Relaxed structures: GaAl3B2As6

In GaAl3B2As6, a fraction x of the Ga atoms was replaced by In. Every composition used one cell of 24 atoms with 2 of these sites, and the atoms and the lattice relaxed.

GaAl3B2As6 (P1), relaxed in PBE (VASP):
24
Lattice="-6.3986 -1.9121 0.0288 0.0003 -7.6491 0.0001 1.7007 -1.9124 9.8777" pbc="T T T"
Ga -6.389 -5.736 0.032
Ga -6.389 -1.912 0.032
As -2.468 -7.649 0.431
As -2.469 -3.824 0.431
B -2.932 -5.737 1.549
B -2.932 -1.912 1.549
As -4.974 -9.562 2.011
As -4.974 -5.737 2.01
Al -5.8 -7.65 3.216
Al -5.801 -3.825 3.216
As -1.85 -5.736 3.42
As -1.85 -1.911 3.42
Al -2.364 -7.648 4.938
Al -2.364 -3.824 4.938
As -4.773 -7.65 5.386
As -4.773 -3.825 5.386
Al 1.082 -7.65 6.697
Al 1.081 -3.825 6.697
As -1.306 -7.649 7.317
As -1.306 -3.824 7.317
B -1.8 -9.561 8.409
B -1.8 -5.737 8.409
As -3.883 -9.561 8.661
As -3.884 -5.736 8.661

InAl3B2As6 (P1), relaxed in PBE (VASP):
24
Lattice="-6.5275 -1.9344 0.0384 0.0003 -7.7388 -0.0008 1.7202 -1.9338 9.9568" pbc="T T T"
In -0.042 -7.738 0.007
In -0.042 -3.868 0.008
As -2.642 -7.739 0.463
As -2.642 -3.869 0.464
B -3.042 -5.804 1.613
B -3.042 -1.935 1.613
As -5.057 -9.674 2.145
As -5.057 -5.804 2.145
Al -5.932 -7.739 3.289
Al -5.932 -3.87 3.29
As -1.882 -5.803 3.459
As -1.882 -1.933 3.46
Al -2.416 -7.738 4.98
Al -2.416 -3.869 4.98
As -4.849 -7.74 5.431
As -4.849 -3.87 5.432
Al 1.113 -7.74 6.705
Al 1.113 -3.87 6.705
As -1.287 -7.737 7.362
As -1.287 -3.868 7.362
B -1.828 -9.672 8.448
B -1.828 -5.803 8.449
As -3.9 -9.671 8.603
As -3.9 -5.801 8.603
